Relaxed structures: RuPtO4

A uniaxial stress strained RuPtO4 along [010]. Positive strain is tensile. Indices refer to the conventional cell of the ordered crystal (Cmmm). On the tetragonal axes of the simpler crystal in which Ru and Pt aren't told apart, [010] is of the type <110>. The atoms and the rest of the lattice relaxed, so that the only stress is the imposed one.

RuPtO4 (Cmmm), +0.5% uniaxial strain along [010], relaxed in PBEsol (VASP):
{"group": "Cmmm", "cell": {"a": 6.363, "b": 6.398, "c": 3.129}, "sites": [["O", "4h", 0.1968, 0, 0.5], ["O", "4i", 0, 0.3115, 0], ["Pt", "2a", 0, 0, 0], ["Ru", "2c", 0, 0.5, 0.5]]}

RuPtO4 (Cmmm), +1% uniaxial strain along [010], relaxed in PBEsol (VASP):
{"group": "Cmmm", "cell": {"a": 6.364, "b": 6.429, "c": 3.122}, "sites": [["O", "4h", 0.197, 0, 0.5], ["O", "4i", 0, 0.3112, 0], ["Pt", "2a", 0, 0, 0], ["Ru", "2c", 0, 0.5, 0.5]]}

RuPtO4 (Cmmm), +1.5% uniaxial strain along [010], relaxed in PBEsol (VASP):
{"group": "Cmmm", "cell": {"a": 6.365, "b": 6.461, "c": 3.116}, "sites": [["O", "4h", 0.1972, 0, 0.5], ["O", "4i", 0, 0.3109, 0], ["Pt", "2a", 0, 0, 0], ["Ru", "2c", 0, 0.5, 0.5]]}

RuPtO4 (Cmmm), +1.5% uniaxial strain along [010], other dimensions held, relaxed in PBEsol (VASP):
{"group": "Cmmm", "cell": {"a": 6.363, "b": 6.461, "c": 3.135}, "sites": [["O", "4h", 0.1969, 0, 0.5], ["O", "4i", 0, 0.3114, 0], ["Pt", "2a", 0, 0, 0], ["Ru", "2c", 0, 0.5, 0.5]]}
